Relaxed structures: SrMg2PtGa

Films of SrMg2PtGa with (100) faces were cut to different thicknesses. Each has the bulk's composition, and bare surfaces. The in-plane lattice was held at the bulk's, and all atoms relaxed.

SrMg2PtGa (I4mm), relaxed in PBEsol:
{"group": "I4mm", "cell": {"a": 4.367, "c": 11.821}, "sites": [["Ga", "2a", 0, 0, 0.6041], ["Mg", "4b", 0, 0.5, 0.2605], ["Pt", "2a", 0, 0, 0.3944], ["Sr", "2a", 0, 0, 0.999]]}

The (100) surface of SrMg2PtGa (I4mm), 4.4 Å film, relaxed in r2SCAN:
10
Lattice="4.412 0 0 0 11.795 0 0 0 15.1834" pbc="T T F"
Mg 0 9.202 6.045
Sr 2.206 5.565 6.183
Ga 2.206 10.836 6.572
Mg 0 2.465 7.028
Pt 0 7.1 7.538
Pt 2.206 1.203 7.646
Mg 2.206 8.363 8.155
Ga 0 4.938 8.612
Sr 0 11.462 9.001
Mg 2.206 3.305 9.139

The (100) surface of SrMg2PtGa (I4mm), 4.4 Å film, relaxed in PBEsol:
10
Lattice="4.3668 0 0 0 11.8214 0 0 0 15.1834" pbc="T T F"
Mg 0 9.187 5.979
Sr 2.183 5.559 6.238
Ga 2.183 10.907 6.487
Mg 0 2.489 7.043
Pt 0 7.105 7.517
Pt 2.183 1.194 7.667
Mg 2.183 8.4 8.141
Ga 0 4.996 8.696
Sr 0 11.469 8.945
Mg 2.183 3.277 9.204

The (100) surface of SrMg2PtGa (I4mm), 6.6 Å film, relaxed in r2SCAN:
15
Lattice="4.412 0 0 0 11.795 0 0 0 17.3669" pbc="T T F"
Mg 0 2.702 6.355
Pt 2.206 1.283 6.612
Sr 2.206 5.819 6.665
Mg 0 8.864 6.663
Ga 2.206 10.635 6.654
Sr 0 0.17 8.683
Mg 2.206 2.849 8.683
Ga 0 4.538 8.683
Pt 0 7.087 8.683
Mg 2.206 8.666 8.683
Sr 2.206 5.819 10.702
Mg 0 8.864 10.704
Ga 2.206 10.635 10.713
Pt 2.206 1.283 10.755
Mg 0 2.702 11.012

The (100) surface of SrMg2PtGa (I4mm), 6.6 Å film, relaxed in PBEsol:
15
Lattice="4.3668 0 0 0 11.8214 0 0 0 17.3669" pbc="T T F"
Mg 0 2.709 6.357
Pt 2.183 1.268 6.644
Mg 0 8.862 6.645
Ga 2.183 10.661 6.64
Sr 2.183 5.849 6.705
Sr 0 0.175 8.683
Mg 2.183 2.869 8.683
Ga 0 4.558 8.683
Pt 0 7.097 8.683
Mg 2.183 8.7 8.683
Pt 2.183 1.268 10.723
Sr 2.183 5.849 10.662
Mg 0 8.862 10.722
Ga 2.183 10.661 10.727
Mg 0 2.709 11.01

The (100) surface of SrMg2PtGa (I4mm), 8.7 Å film, relaxed in r2SCAN:
20
Lattice="4.412 0 0 0 11.795 0 0 0 19.5503" pbc="T T F"
Mg 0 8.894 6.442
Mg 0 2.664 6.513
Ga 2.206 10.688 6.459
Sr 2.206 5.792 6.601
Pt 2.206 1.295 6.743
Pt 0 7.144 8.438
Mg 2.206 8.7 8.576
Sr 0 0.024 8.749
Ga 0 4.627 8.659
Mg 2.206 2.813 8.859
Mg 0 8.711 10.691
Sr 2.206 5.921 10.802
Ga 2.206 10.525 10.891
Mg 0 2.803 10.974
Pt 2.206 1.246 11.113
Pt 0 7.193 12.808
Sr 0 11.69 12.95
Mg 2.206 8.562 13.038
Mg 2.206 2.997 13.108
Ga 0 4.791 13.092

The (100) surface of SrMg2PtGa (I4mm), 8.7 Å film, relaxed in PBEsol:
20
Lattice="4.3668 0 0 0 11.8214 0 0 0 19.5503" pbc="T T F"
Mg 0 8.897 6.444
Mg 0 2.686 6.526
Ga 2.183 10.717 6.471
Sr 2.183 5.805 6.657
Pt 2.183 1.288 6.79
Pt 0 7.137 8.443
Mg 2.183 8.717 8.569
Sr 0 0.046 8.747
Ga 0 4.637 8.708
Mg 2.183 2.831 8.885
Mg 0 8.742 10.666
Sr 2.183 5.957 10.804
Ga 2.183 10.548 10.842
Mg 0 2.807 10.981
Pt 2.183 1.226 11.107
Pt 0 7.199 12.76
Sr 0 11.716 12.893
Mg 2.183 8.596 13.024
Mg 2.183 2.986 13.106
Ga 0 4.807 13.08
